Relaxed structures: ScInGaN3

In ScInGaN3, one N atom in 24 (next to 3 Ga and 3 In) was replaced by C, O or Si. All runs used one cell of 48 atoms, in which the atoms and the lattice relaxed.

ScInGaN3 (P-3m1), relaxed in r2SCAN+D3(BJ)-ATM:
{"group": "P-3m1", "cell": {"a": 3.164, "c": 15.288}, "sites": [["Ga", "2d", "1/3", "2/3", 0.6677], ["In", "1a", 0, 0, 0], ["In", "1b", 0, 0, 0.5], ["N", "2c", 0, 0, 0.2558], ["N", "2d", "1/3", "2/3", 0.4086], ["N", "2d", "1/3", "2/3", 0.9098], ["Sc", "2d", "1/3", "2/3", 0.1727]]}

ScInGaN3 (P-3m1), relaxed in HSE06:
{"group": "P-3m1", "cell": {"a": 3.162, "c": 15.288}, "sites": [["Ga", "2d", "1/3", "2/3", 0.6675], ["In", "1a", 0, 0, 0], ["In", "1b", 0, 0, 0.5], ["N", "2c", 0, 0, 0.2556], ["N", "2d", "1/3", "2/3", 0.4089], ["N", "2d", "1/3", "2/3", 0.9099], ["Sc", "2d", "1/3", "2/3", 0.1725]]}

C substituting for N (next to 3 Ga and 3 In) in ScInGaN3 (P-3m1), 1 in 24, relaxed in r2SCAN:
{"group": "P3m1", "cell": {"a": 6.345, "c": 15.393}, "sites": [["C", "1a", 0, 0, 0.591], ["Ga", "1a", 0, 0, 0.3314], ["Ga", "1c", "2/3", "1/3", 0.6684], ["Ga", "3d", 0.0027, 0.5014, 0.3313], ["Ga", "3d", 0.1667, 0.3335, 0.6688], ["In", "1b", "1/3", "2/3", 0.0003], ["In", "1b", "1/3", "2/3", 0.4999], ["In", "3d", 0.3328, 0.1664, 0.4987], ["In", "3d", 0.3334, 0.1667, 0.0004], ["N", "1a", 0, 0, 0.0901], ["N", "1b", "1/3", "2/3", 0.2533], ["N", "1b", "1/3", "2/3", 0.7436], ["N", "1c", "2/3", "1/3", 0.4102], ["N", "1c", "2/3", "1/3", 0.9108], ["N", "3d", 0.1667, 0.3334, 0.9105], ["N", "3d", 0.1686, 0.3373, 0.4062], ["N", "3d", 0.3339, 0.1669, 0.2555], ["N", "3d", 0.336, 0.168, 0.7465], ["N", "3d", 0.5001, 0.0003, 0.0901], ["N", "3d", 0.5003, 0.0007, 0.5914], ["Sc", "1a", 0, 0, 0.8284], ["Sc", "1c", "2/3", "1/3", 0.1727], ["Sc", "3d", 0.1669, 0.3337, 0.1721], ["Sc", "3d", 0.5004, 0.0009, 0.8284]]}

C substituting for N (next to 3 Ga and 3 In) in ScInGaN3 (P-3m1), 1 in 24, relaxed in PBEsol:
{"group": "P3m1", "cell": {"a": 6.331, "c": 15.329}, "sites": [["C", "1a", 0, 0, 0.5914], ["Ga", "1a", 0, 0, 0.3308], ["Ga", "1c", "2/3", "1/3", 0.669], ["Ga", "3d", 0.0025, 0.5012, 0.3305], ["Ga", "3d", 0.1666, 0.3331, 0.6695], ["In", "1b", "1/3", "2/3", 0.0003], ["In", "1b", "1/3", "2/3", 0.5], ["In", "3d", 0.3326, 0.1663, 0.4988], ["In", "3d", 0.3334, 0.1667, 0.0004], ["N", "1a", 0, 0, 0.0905], ["N", "1b", "1/3", "2/3", 0.2523], ["N", "1b", "1/3", "2/3", 0.7447], ["N", "1c", "2/3", "1/3", 0.4097], ["N", "1c", "2/3", "1/3", 0.9104], ["N", "3d", 0.1667, 0.3334, 0.9101], ["N", "3d", 0.1687, 0.3373, 0.4056], ["N", "3d", 0.3339, 0.1669, 0.2546], ["N", "3d", 0.3358, 0.1679, 0.7474], ["N", "3d", 0.5002, 0.0003, 0.0906], ["N", "3d", 0.5003, 0.0006, 0.5921], ["Sc", "1a", 0, 0, 0.8288], ["Sc", "1c", "2/3", "1/3", 0.1723], ["Sc", "3d", 0.1669, 0.3338, 0.1718], ["Sc", "3d", 0.5004, 0.0008, 0.8287]]}

C substituting for N (next to 3 Ga and 3 In) in ScInGaN3 (P-3m1), 1 in 24, relaxed in r2SCAN+D3(BJ)-ATM:
{"group": "P3m1", "cell": {"a": 6.329, "c": 15.354}, "sites": [["C", "1a", 0, 0, 0.5909], ["Ga", "1a", 0, 0, 0.3314], ["Ga", "1c", "2/3", "1/3", 0.6684], ["Ga", "3d", 0.0027, 0.5014, 0.3313], ["Ga", "3d", 0.1667, 0.3334, 0.6688], ["In", "1b", "1/3", "2/3", 0.0003], ["In", "1b", "1/3", "2/3", 0.4999], ["In", "3d", 0.3328, 0.1664, 0.4987], ["In", "3d", 0.3334, 0.1667, 0.0004], ["N", "1a", 0, 0, 0.0901], ["N", "1b", "1/3", "2/3", 0.2534], ["N", "1b", "1/3", "2/3", 0.7437], ["N", "1c", "2/3", "1/3", 0.4103], ["N", "1c", "2/3", "1/3", 0.9108], ["N", "3d", 0.1667, 0.3334, 0.9105], ["N", "3d", 0.1686, 0.3373, 0.4062], ["N", "3d", 0.3339, 0.1669, 0.2556], ["N", "3d", 0.3359, 0.168, 0.7463], ["N", "3d", 0.5001, 0.0003, 0.0902], ["N", "3d", 0.5003, 0.0006, 0.5915], ["Sc", "1a", 0, 0, 0.8283], ["Sc", "1c", "2/3", "1/3", 0.1727], ["Sc", "3d", 0.1669, 0.3337, 0.1721], ["Sc", "3d", 0.5004, 0.0008, 0.8284]]}

C substituting for N (next to 3 Ga and 3 In) in ScInGaN3 (P-3m1), 1 in 24, relaxed in HSE06:
{"group": "P3m1", "cell": {"a": 6.327, "c": 15.358}, "sites": [["C", "1a", 0, 0, 0.5905], ["Ga", "1a", 0, 0, 0.3315], ["Ga", "1c", "2/3", "1/3", 0.6683], ["Ga", "3d", 0.0027, 0.5014, 0.3314], ["Ga", "3d", 0.167, 0.3339, 0.6689], ["In", "1b", "1/3", "2/3", 0.0004], ["In", "1b", "1/3", "2/3", 0.4999], ["In", "3d", 0.3329, 0.1665, 0.4985], ["In", "3d", 0.3333, 0.1667, 0.0005], ["N", "1a", 0, 0, 0.09], ["N", "1b", "1/3", "2/3", 0.2531], ["N", "1b", "1/3", "2/3", 0.7439], ["N", "1c", "2/3", "1/3", 0.4105], ["N", "1c", "2/3", "1/3", 0.911], ["N", "3d", 0.1667, 0.3334, 0.9106], ["N", "3d", 0.1687, 0.3373, 0.4064], ["N", "3d", 0.3338, 0.1669, 0.2553], ["N", "3d", 0.336, 0.168, 0.7466], ["N", "3d", 0.5001, 0.0002, 0.0901], ["N", "3d", 0.5003, 0.0006, 0.5911], ["Sc", "1a", 0, 0, 0.8285], ["Sc", "1c", "2/3", "1/3", 0.1726], ["Sc", "3d", 0.1669, 0.3337, 0.172], ["Sc", "3d", 0.5005, 0.001, 0.8287]]}

O substituting for N (next to 3 Ga and 3 In) in ScInGaN3 (P-3m1), 1 in 24, relaxed in r2SCAN:
{"group": "P3m1", "cell": {"a": 6.343, "c": 15.388}, "sites": [["Ga", "1a", 0, 0, 0.3321], ["Ga", "1c", "2/3", "1/3", 0.6673], ["Ga", "3d", 0.172, 0.344, 0.6713], ["Ga", "3d", 0.5002, 0.0003, 0.331], ["In", "1b", "1/3", "2/3", 0.0006], ["In", "1b", "1/3", "2/3", 0.4991], ["In", "3d", 0.3328, 0.1664, 0.0006], ["In", "3d", 0.3374, 0.1687, 0.498], ["N", "1a", 0, 0, 0.0901], ["N", "1b", "1/3", "2/3", 0.257], ["N", "1b", "1/3", "2/3", 0.7449], ["N", "1c", "2/3", "1/3", 0.4075], ["N", "1c", "2/3", "1/3", 0.9095], ["N", "3d", 0.0001, 0.5, 0.0898], ["N", "3d", 0.0008, 0.5004, 0.5916], ["N", "3d", 0.1654, 0.3308, 0.4099], ["N", "3d", 0.1666, 0.3331, 0.9099], ["N", "3d", 0.3304, 0.1652, 0.7417], ["N", "3d", 0.3333, 0.1666, 0.2559], ["O", "1a", 0, 0, 0.5877], ["Sc", "1a", 0, 0, 0.8274], ["Sc", "1c", "2/3", "1/3", 0.1722], ["Sc", "3d", 0.1664, 0.3328, 0.1725], ["Sc", "3d", 0.5005, 0.001, 0.8293]]}

O substituting for N (next to 3 Ga and 3 In) in ScInGaN3 (P-3m1), 1 in 24, relaxed in PBEsol:
{"group": "P3m1", "cell": {"a": 6.334, "c": 15.324}, "sites": [["Ga", "1a", 0, 0, 0.3312], ["Ga", "1c", "2/3", "1/3", 0.668], ["Ga", "3d", 0, 0.5, 0.3304], ["Ga", "3d", 0.1716, 0.3432, 0.6716], ["In", "1b", "1/3", "2/3", 0.0005], ["In", "1b", "1/3", "2/3", 0.4993], ["In", "3d", 0.3329, 0.1664, 0.0006], ["In", "3d", 0.3374, 0.1687, 0.498], ["N", "1a", 0, 0, 0.0903], ["N", "1b", "1/3", "2/3", 0.2555], ["N", "1b", "1/3", "2/3", 0.7465], ["N", "1c", "2/3", "1/3", 0.4063], ["N", "1c", "2/3", "1/3", 0.9093], ["N", "3d", 0.0001, 0.5001, 0.0902], ["N", "3d", 0.0008, 0.5004, 0.5927], ["N", "3d", 0.1657, 0.3314, 0.4088], ["N", "3d", 0.1665, 0.333, 0.9093], ["N", "3d", 0.3311, 0.1655, 0.7436], ["N", "3d", 0.333, 0.1665, 0.2544], ["O", "1a", 0, 0, 0.5898], ["Sc", "1a", 0, 0, 0.8277], ["Sc", "1c", "2/3", "1/3", 0.172], ["Sc", "3d", 0.1665, 0.3329, 0.1723], ["Sc", "3d", 0.5005, 0.0009, 0.8294]]}

O substituting for N (next to 3 Ga and 3 In) in ScInGaN3 (P-3m1), 1 in 24, relaxed in r2SCAN+D3(BJ)-ATM:
{"group": "P3m1", "cell": {"a": 6.327, "c": 15.351}, "sites": [["Ga", "1a", 0, 0, 0.332], ["Ga", "1c", "2/3", "1/3", 0.6674], ["Ga", "3d", 0.1719, 0.3438, 0.6712], ["Ga", "3d", 0.5002, 0.0003, 0.331], ["In", "1b", "1/3", "2/3", 0.0005], ["In", "1b", "1/3", "2/3", 0.4992], ["In", "3d", 0.3328, 0.1664, 0.0006], ["In", "3d", 0.3374, 0.1687, 0.4981], ["N", "1a", 0, 0, 0.0901], ["N", "1b", "1/3", "2/3", 0.2572], ["N", "1b", "1/3", "2/3", 0.7447], ["N", "1c", "2/3", "1/3", 0.4075], ["N", "1c", "2/3", "1/3", 0.9096], ["N", "3d", 0.0001, 0.5001, 0.0898], ["N", "3d", 0.0008, 0.5004, 0.5915], ["N", "3d", 0.1655, 0.3309, 0.41], ["N", "3d", 0.1666, 0.3331, 0.9099], ["N", "3d", 0.3305, 0.1652, 0.7415], ["N", "3d", 0.3332, 0.1666, 0.2561], ["O", "1a", 0, 0, 0.5879], ["Sc", "1a", 0, 0, 0.8274], ["Sc", "1c", "2/3", "1/3", 0.1722], ["Sc", "3d", 0.1664, 0.3329, 0.1725], ["Sc", "3d", 0.5005, 0.001, 0.8292]]}

Si substituting for N (next to 3 Ga and 3 In) in ScInGaN3 (P-3m1), 1 in 24, spin-polarized, relaxed in r2SCAN:
{"group": "P3m1", "cell": {"a": 6.405, "c": 15.555}, "sites": [["Ga", "1a", 0, 0, 0.3281], ["Ga", "1c", "2/3", "1/3", 0.6702], ["Ga", "3d", 0.0095, 0.5047, 0.3267], ["Ga", "3d", 0.181, 0.3619, 0.6738], ["In", "1b", "1/3", "2/3", 0.0008], ["In", "1b", "1/3", "2/3", 0.4995], ["In", "3d", 0.3321, 0.166, 0.0013], ["In", "3d", 0.3434, 0.1717, 0.4907], ["N", "1a", 0, 0, 0.0903], ["N", "1b", "1/3", "2/3", 0.2493], ["N", "1b", "1/3", "2/3", 0.7458], ["N", "1c", "2/3", "1/3", 0.4073], ["N", "1c", "2/3", "1/3", 0.9148], ["N", "3d", 0.0003, 0.5002, 0.5922], ["N", "3d", 0.1665, 0.3331, 0.913], ["N", "3d", 0.1714, 0.3427, 0.4012], ["N", "3d", 0.334, 0.167, 0.2537], ["N", "3d", 0.3443, 0.1721, 0.7533], ["N", "3d", 0.5002, 0.0005, 0.0903], ["Sc", "1a", 0, 0, 0.8277], ["Sc", "1c", "2/3", "1/3", 0.1717], ["Sc", "3d", 0.1668, 0.3336, 0.17], ["Sc", "3d", 0.5034, 0.0069, 0.8333], ["Si", "1a", 0, 0, 0.5962]]}

Si substituting for N (next to 3 Ga and 3 In) in ScInGaN3 (P-3m1), 1 in 24, spin-polarized, relaxed in PBEsol:
{"group": "P3m1", "cell": {"a": 6.385, "c": 15.528}, "sites": [["Ga", "1a", 0, 0, 0.3273], ["Ga", "1c", "2/3", "1/3", 0.6695], ["Ga", "3d", 0.0097, 0.5048, 0.3254], ["Ga", "3d", 0.1801, 0.3603, 0.6766], ["In", "1b", "1/3", "2/3", 0.001], ["In", "1b", "1/3", "2/3", 0.5005], ["In", "3d", 0.3322, 0.1661, 0.0015], ["In", "3d", 0.3438, 0.1719, 0.4893], ["N", "1a", 0, 0, 0.0905], ["N", "1b", "1/3", "2/3", 0.2473], ["N", "1b", "1/3", "2/3", 0.7492], ["N", "1c", "2/3", "1/3", 0.4055], ["N", "1c", "2/3", "1/3", 0.9141], ["N", "3d", 0.0022, 0.5011, 0.5945], ["N", "3d", 0.1665, 0.333, 0.9127], ["N", "3d", 0.1719, 0.3438, 0.3999], ["N", "3d", 0.334, 0.167, 0.2523], ["N", "3d", 0.3416, 0.1708, 0.7538], ["N", "3d", 0.5004, 0.0007, 0.0904], ["Sc", "1a", 0, 0, 0.8293], ["Sc", "1c", "2/3", "1/3", 0.1712], ["Sc", "3d", 0.1668, 0.3336, 0.1696], ["Sc", "3d", 0.5032, 0.0064, 0.834], ["Si", "1a", 0, 0, 0.5945]]}

Si substituting for N (next to 3 Ga and 3 In) in ScInGaN3 (P-3m1), 1 in 24, spin-polarized, relaxed in r2SCAN+D3(BJ)-ATM:
{"group": "P3m1", "cell": {"a": 6.389, "c": 15.516}, "sites": [["Ga", "1a", 0, 0, 0.3282], ["Ga", "1c", "2/3", "1/3", 0.67], ["Ga", "3d", 0.0091, 0.5045, 0.3268], ["Ga", "3d", 0.1807, 0.3614, 0.674], ["In", "1b", "1/3", "2/3", 0.0008], ["In", "1b", "1/3", "2/3", 0.4996], ["In", "3d", 0.3321, 0.166, 0.0013], ["In", "3d", 0.3434, 0.1717, 0.4907], ["N", "1a", 0, 0, 0.0903], ["N", "1b", "1/3", "2/3", 0.2494], ["N", "1b", "1/3", "2/3", 0.7459], ["N", "1c", "2/3", "1/3", 0.4069], ["N", "1c", "2/3", "1/3", 0.9147], ["N", "3d", 0, 0.5, 0.5921], ["N", "3d", 0.1665, 0.3331, 0.9129], ["N", "3d", 0.1713, 0.3425, 0.4013], ["N", "3d", 0.334, 0.167, 0.2537], ["N", "3d", 0.344, 0.172, 0.7531], ["N", "3d", 0.5002, 0.0005, 0.0903], ["Sc", "1a", 0, 0, 0.8278], ["Sc", "1c", "2/3", "1/3", 0.1717], ["Sc", "3d", 0.1668, 0.3336, 0.1701], ["Sc", "3d", 0.5034, 0.0067, 0.8333], ["Si", "1a", 0, 0, 0.5962]]}
